Relaxed structures: Al4TeSe2S

Shear strain was applied to Al4TeSe2S between [1-100] and [11-20]. The strain is the decrease of the right angle between them, in hundredths of a radian. Indices refer to the conventional cell of the ordered crystal (P3m1). Only the atoms relaxed in the strained cells.

Al4TeSe2S (P3m1), +0.75% shear strain between [1-100] and [11-20], relaxed in PBE+D3(BJ) (VASP):
8
Lattice="3.2724 1.8975 0 -3.2582 1.873 0 0 0 16.3261" pbc="T T T"
Se 1.096 1.884 1.548
Al 0 0 2.699
Al 0 0 5.26
Se 1.095 1.884 6.416
Te 0.001 0.005 9.755
Al 1.097 1.887 11.186
Al 1.094 1.891 13.741
S -0.001 0.006 14.7

Al4TeSe2S (P3m1), +1.5% shear strain between [1-100] and [11-20], relaxed in PBE+D3(BJ) (VASP):
8
Lattice="3.2794 1.9097 0 -3.2512 1.8607 0 0 0 16.3261" pbc="T T T"
Se 1.103 1.881 1.548
Al 0.028 3.769 2.699
Al 0.028 3.769 5.26
Se 1.103 1.882 6.416
Te 0 0.01 9.755
Al 1.103 1.889 11.186
Al 1.102 1.9 13.741
S 0 0.014 14.699

Al4TeSe2S (P3m1), +2.25% shear strain between [1-100] and [11-20], relaxed in PBE+D3(BJ) (VASP):
8
Lattice="3.2865 1.922 0 -3.2441 1.8485 0 0 0 16.3261" pbc="T T T"
Se 1.11 1.879 1.548
Al 0.042 3.768 2.699
Al 0.042 3.769 5.26
Se 1.11 1.88 6.416
Te 0 0.014 9.755
Al 1.11 1.891 11.186
Al 1.11 1.908 13.741
S 0 0.021 14.699
